Relaxed structures: Ca

The crystal structure of Ca was changed from fcc to Cmcm, hcp or bcc. The composition was held, and the atoms and the lattice relaxed within each structure's symmetry.

Ca (Fm-3m), relaxed in r2SCAN+D3(BJ) (VASP):
{"group": "Fm-3m", "cell": {"a": 5.534}, "sites": [["Ca", "4a", 0, 0, 0]]}

Ca (Fm-3m), relaxed in PBE (SIESTA):
{"group": "Fm-3m", "cell": {"a": 5.468}, "sites": [["Ca", "4a", 0, 0, 0]]}

Ca (P63/mmc), started as Cmcm, relaxed in PBEsol (VASP):
{"group": "P6_3/mmc", "cell": {"a": 3.846, "c": 6.367}, "sites": [["Ca", "2c", "1/3", "2/3", 0.25]]}

Ca (P63/mmc), started as Cmcm, relaxed in PBE (SIESTA):
{"group": "P6_3/mmc", "cell": {"a": 3.857, "c": 6.359}, "sites": [["Ca", "2c", "1/3", "2/3", 0.25]]}

Ca (Im-3m), unstable to distortion according to a learned potential, relaxed in PBEsol (VASP):
{"group": "Im-3m", "cell": {"a": 4.322}, "sites": [["Ca", "2a", 0, 0, 0]]}

Ca (Im-3m), unstable to distortion according to a learned potential, relaxed in r2SCAN+D3(BJ) (VASP):
{"group": "Im-3m", "cell": {"a": 4.395}, "sites": [["Ca", "2a", 0, 0, 0]]}

Ca (Im-3m), unstable to distortion according to a learned potential, relaxed in PBE (SIESTA):
{"group": "Im-3m", "cell": {"a": 4.334}, "sites": [["Ca", "2a", 0, 0, 0]]}
